Relaxed structures: TeSe5

One point defect at a time was put into TeSe5: Se vacancy (site 1 of 5); Se vacancy (site 2 of 5); Se-on-Te antisite. The perfect cell has 30 atoms. Its lattice was held, and the atoms relaxed.

TeSe5 (P1), relaxed in PBE (GPAW) (doubtful):
30
Lattice="-6.6877 3.8756 5.1602 -6.7677 3.9074 -5.2569 -8.8409 -7.56 -0.0324" pbc="T T T"
Se -14.605 -3.688 -3.571
Se -10.224 3.916 -3.564
Se -12.355 0.198 -3.496
Se -7.895 0.154 -3.47
Se -16.086 -2.782 -1.887
Se -11.627 -2.827 -1.861
Se -11.704 4.822 -1.88
Se -13.887 1.034 -1.784
Se -9.428 0.99 -1.758
Se -4.969 0.945 -1.733
Se -13.854 -0.693 -0.09
Se -9.395 -0.738 -0.064
Se -18.313 -0.649 -0.116
Te -16.21 3.009 -0.082
Te -11.75 2.964 -0.057
Se -13.931 6.956 -0.109
Te -11.673 -4.685 -0.037
Te -7.214 -4.73 -0.011
Se -4.935 -0.783 -0.039
Te -7.291 2.919 -0.031
Se -16.834 0.143 1.615
Se -12.374 0.098 1.641
Se -10.046 -3.665 1.735
Se -14.505 -3.62 1.709
Se -7.915 0.054 1.667
Se -10.124 3.985 1.716
Se -13.855 1.004 3.325
Se -16.038 -2.784 3.421
Se -11.579 -2.829 3.447
Se -9.396 0.959 3.351

A neutral Se vacancy (site 1 of 5) in TeSe5 (P1), 30-atom cell, relaxed in PBE (GPAW) (doubtful):
29
Lattice="-6.6877 3.8756 5.1602 -6.7677 3.9074 -5.2569 -8.8409 -7.56 -0.0324" pbc="T T T"
Se -7.29 3.213 -5.117
Se -7.888 0.112 -3.47
Se -12.366 0.204 -3.503
Se -10.114 3.959 -3.55
Se -16.088 -2.873 -2.092
Se -11.648 -2.795 -1.872
Se -11.663 4.845 -1.871
Se -9.41 0.939 -1.758
Se -13.895 1.035 -1.777
Se -4.955 0.958 -1.684
Se -9.396 -0.785 -0.066
Se -13.882 -0.729 -0.116
Se -18.363 -0.61 -0.086
Te -16.212 2.966 -0.084
Te -11.712 2.995 -0.066
Te -7.344 3.155 -0.113
Te -7.217 -4.735 0.003
Te -11.673 -4.641 -0.049
Se -4.871 -0.747 -0.012
Se -12.405 0.059 1.621
Se -16.854 0.157 1.617
Se -14.44 -3.629 1.697
Se -7.915 0.02 1.66
Se -10.115 4.018 1.74
Se -10.045 -3.678 1.755
Se -9.388 0.909 3.34
Se -13.866 0.957 3.333
Se -16.108 -2.971 3.451
Se -11.59 -2.827 3.461

A neutral Se vacancy (site 2 of 5) in TeSe5 (P1), 30-atom cell, relaxed in PBE (GPAW) (doubtful):
29
Lattice="-6.6877 3.8756 5.1602 -6.7677 3.9074 -5.2569 -8.8409 -7.56 -0.0324" pbc="T T T"
Se -7.432 3.32 -5.142
Se -7.938 0.061 -3.561
Se -10.256 3.949 -3.58
Se -14.678 -3.585 -3.46
Se -12.253 0.074 -3.51
Se -11.698 -2.852 -1.896
Se -9.49 0.831 -1.844
Se -13.795 0.915 -1.777
Se -11.7 4.794 -1.831
Se -16.026 -2.729 -1.69
Se -5.045 1.368 -1.549
Se -18.422 -0.726 -0.175
Te -16.232 2.951 -0.195
Se -13.806 -0.754 -0.069
Se -9.384 -0.811 -0.113
Se -4.93 -0.566 -0.131
Te -11.444 2.926 -0.068
Te -11.827 -4.771 -0.014
Te -7.232 -4.712 -0.008
Te -7.208 2.817 0.076
Se -9.429 3.796 1.286
Se -16.964 0.108 1.566
Se -7.875 0.052 1.613
Se -10.054 -3.677 1.729
Se -12.293 0.057 1.65
Se -11.722 -2.944 3.341
Se -9.358 0.948 3.29
Se -13.786 0.985 3.306
Se -16.533 -2.401 3.865

A neutral Se-on-Te antisite in TeSe5 (P1), 30-atom cell, relaxed in PBE (GPAW) (doubtful):
30
Lattice="-6.6877 3.8756 5.1602 -6.7677 3.9074 -5.2569 -8.8409 -7.56 -0.0324" pbc="T T T"
Se -10.224 3.9 -3.554
Se -14.615 -3.673 -3.54
Se -12.34 0.195 -3.496
Se -7.918 0.169 -3.461
Se -11.628 -2.858 -1.852
Se -11.718 4.819 -1.89
Se -16.075 -2.8 -1.806
Se -13.884 1.049 -1.794
Se -4.972 0.91 -1.725
Se -9.423 1.01 -1.737
Se -18.359 -0.673 -0.109
Se -13.843 -0.67 -0.093
Se -9.384 -0.719 -0.061
Te -16.212 3.028 -0.091
Te -11.787 2.963 -0.062
Se -13.927 6.96 -0.103
Te -11.662 -4.737 -0.047
Te -7.201 -4.72 -0.013
Se -4.922 -0.82 -0.031
Se -7.192 3.085 -0.036
Se -14.529 -3.639 1.633
Se -16.859 0.127 1.604
Se -12.364 0.118 1.64
Se -7.897 0.082 1.648
Se -10.054 -3.735 1.747
Se -10.17 3.992 1.719
Se -13.851 1.016 3.326
Se -9.369 0.975 3.339
Se -11.609 -2.879 3.433
Se -16.024 -2.798 3.394
